Relaxed structures: LiBi

A uniaxial stress strained LiBi along [100]. Positive strain is tensile. The atoms and the rest of the lattice relaxed, so that the only stress is the imposed one.

LiBi (P4/mmm), relaxed in r2SCAN (GPAW):
{"group": "P4/mmm", "cell": {"a": 3.346, "c": 4.273}, "sites": [["Bi", "1a", 0, 0, 0], ["Li", "1d", 0.5, 0.5, 0.5]]}

LiBi (P4/mmm), +0.8% uniaxial strain along [100], relaxed in PBEsol (VASP) (doubtful: the k-mesh, or the interpolation on it, may be too coarse):
{"group": "Pmmm", "cell": {"a": 3.291, "b": 3.356, "c": 4.16}, "sites": [["Bi", "1a", 0, 0, 0], ["Li", "1h", 0.5, 0.5, 0.5]]}

LiBi (P4/mmm), +1.6% uniaxial strain along [100], relaxed in PBEsol (VASP) (doubtful: the k-mesh, or the interpolation on it, may be too coarse):
{"group": "Pmmm", "cell": {"a": 3.274, "b": 3.383, "c": 4.16}, "sites": [["Bi", "1a", 0, 0, 0], ["Li", "1h", 0.5, 0.5, 0.5]]}

LiBi (P4/mmm), +2.4% uniaxial strain along [100], relaxed in PBEsol (VASP) (doubtful: the k-mesh, or the interpolation on it, may be too coarse):
{"group": "Pmmm", "cell": {"a": 3.266, "b": 3.41, "c": 4.145}, "sites": [["Bi", "1a", 0, 0, 0], ["Li", "1h", 0.5, 0.5, 0.5]]}

LiBi (P4/mmm), +2.4% uniaxial strain along [100], relaxed in LDA (GPAW) (doubtful: the k-mesh, or the interpolation on it, may be too coarse):
{"group": "Pmmm", "cell": {"a": 3.233, "b": 3.38, "c": 4.105}, "sites": [["Bi", "1a", 0, 0, 0], ["Li", "1h", 0.5, 0.5, 0.5]]}

LiBi (P4/mmm), +2.4% uniaxial strain along [100], relaxed in r2SCAN (GPAW) (doubtful: the k-mesh, or the interpolation on it, may be too coarse):
{"group": "Pmmm", "cell": {"a": 3.263, "b": 3.426, "c": 4.292}, "sites": [["Bi", "1a", 0, 0, 0], ["Li", "1h", 0.5, 0.5, 0.5]]}

LiBi (P4/mmm), +2.4% uniaxial strain along [100], other dimensions held, relaxed in PBEsol (VASP):
{"group": "Pmmm", "cell": {"a": 3.33, "b": 3.41, "c": 4.145}, "sites": [["Bi", "1a", 0, 0, 0], ["Li", "1h", 0.5, 0.5, 0.5]]}
